Tetragonal Mg2TiCu from first principles

Mg2TiCu was derived from Mg2ZrCu (I4/mmm) by replacing Zr by Ti.

The geometry is from r2SCAN (500 eV cutoff) under symmetry constraints. Values from the hybrid HSE06 and PBEsol follow a separate relaxation.

Computing times, on virtual CPUs of a shared AMD EPYC server
Method | k-points | One run
r2SCAN | 8×8×8 | 68 s on 1 CPU
PBEsol | 8×8×8 | 40 s on 1 CPU
r2SCAN+SOC | 8×8×8 | 80 s on 2 CPUs
HSE06 | 7×7×7 | 59 s on 8 CPUs
One run is the wall time to compute the 8-atom cell from scratch, at fixed geometry with those k-points, plus any analysis of its bands, orbitals and charges, which differs between methods.

The resistivity is only the part that phonons cause in a perfect, ordered crystal, by the Boltzmann equation with harmonic phonons and no thermal expansion. In tests, half of 74 compounds measured 1.1 to 2 times r2SCAN's value, or 1.2 to 2.1 times PBEsol's, in part from their defects. A quarter measured more, carbides often several times as much, and a few about a third less than was computed. The mean over directions is the inverse of the mean conductivity, and is near a polycrystal's value. HSE06 tends to make a metal's bands too wide and its moments too large, so a GGA is often nearer to measurement. The density of states is a broadened average over interpolated bands, and can be 20% or more from the value at the Fermi level itself.

The crystal is tetragonal (I4/mmm). Its primitive cell in POSCAR format:
Mg2TiCu
1.0
0 -4.3148 0
-4.3148 0 0
2.1574 -2.1574 -7.5147
Mg Cu Ti
4 2 2
Direct
0.5 0 0
0 0.5 0
0.1444 0.8556 0.7113
0.8556 0.1444 0.2887
0.75 0.75 0.5
0.25 0.25 0.5
0.348 0.652 0.304
0.652 0.348 0.696

Property | r2SCAN | HSE06 | PBEsol
Formation energy (eV/atom) | 0.035 | 0.077 | 0.040
Volume per atom (Å³) | 17.49 | 17.59 | 17.22
Resistivity from phonons at 300 K (mean over directions), in μΩ cm | 40.7 | n/a | 39.8
Bulk modulus (GPa) | n/a | n/a | 71
Density of states at E_F (states/eV per atom) | 0.56 | 0.41 | 0.60
Shear modulus (GPa) | n/a | n/a | 43

It has no band gap in r2SCAN, and the states at the Fermi level are mainly Ti d. It has none in HSE06 either.

At 0 K, r2SCAN finds no imaginary vibration in a supercell of 216 atoms. In r2SCAN it is unstable against its elements.